Relaxed structures: PbGe7

A uniaxial stress strained PbGe7 along [1-100]. Positive strain is tensile. The atoms and the rest of the lattice relaxed, so that the only stress is the imposed one.

PbGe7 (P3m1), +1.2% uniaxial strain along [1-100], relaxed in PBE (Quantum ESPRESSO):
{"group": "Cm", "cell": {"a": 7.305, "b": 4.154, "c": 13.861, "beta": 90.03}, "sites": [["Ge", "2a", 0.0005, 0, 0.1096], ["Ge", "2a", 0.1679, 0.5, 0.3498], ["Ge", "2a", 0.1686, 0.5, 0.1669], ["Ge", "2a", 0.331, 0, 0.825], ["Ge", "2a", 0.332, 0, 0.6443], ["Ge", "2a", 0.5, 0.5, 0.5871], ["Ge", "2a", 0.5, 0.5, 0.4072], ["Pb", "2a", 0, 0, 0.9101]]}

PbGe7 (P3m1), +2.4% uniaxial strain along [1-100], relaxed in PBE (Quantum ESPRESSO):
{"group": "Cm", "cell": {"a": 7.392, "b": 4.141, "c": 13.832, "beta": 90.06}, "sites": [["Ge", "2a", 0.0001, 0, 0.407], ["Ge", "2a", 0.0006, 0, 0.1097], ["Ge", "2a", 0.1691, 0.5, 0.3499], ["Ge", "2a", 0.1701, 0.5, 0.1666], ["Ge", "2a", 0.3293, 0, 0.8255], ["Ge", "2a", 0.3306, 0, 0.6443], ["Ge", "2a", 0.4997, 0.5, 0.5874], ["Pb", "2a", 0.0005, 0, 0.9097]]}

PbGe7 (P3m1), +3.6% uniaxial strain along [1-100], relaxed in PBE (Quantum ESPRESSO):
{"group": "Cm", "cell": {"a": 7.478, "b": 4.129, "c": 13.804, "beta": 90.04}, "sites": [["Ge", "2a", 0.0003, 0, 0.4068], ["Ge", "2a", 0.0012, 0, 0.1098], ["Ge", "2a", 0.1704, 0.5, 0.3501], ["Ge", "2a", 0.1717, 0.5, 0.1663], ["Ge", "2a", 0.3272, 0, 0.8259], ["Ge", "2a", 0.3291, 0, 0.6442], ["Ge", "2a", 0.4994, 0.5, 0.5876], ["Pb", "2a", 0.0006, 0, 0.9094]]}

PbGe7 (P3m1), +3.6% uniaxial strain along [1-100], other dimensions held, relaxed in PBE (Quantum ESPRESSO):
{"group": "Cm", "cell": {"a": 7.478, "b": 4.168, "c": 13.891, "beta": 90.0}, "sites": [["Ge", "2a", 0.0002, 0, 0.407], ["Ge", "2a", 0.001, 0, 0.1096], ["Ge", "2a", 0.1695, 0.5, 0.35], ["Ge", "2a", 0.1706, 0.5, 0.1664], ["Ge", "2a", 0.3286, 0, 0.8259], ["Ge", "2a", 0.3301, 0, 0.6443], ["Ge", "2a", 0.4995, 0.5, 0.5875], ["Pb", "2a", 0.0005, 0, 0.9092]]}
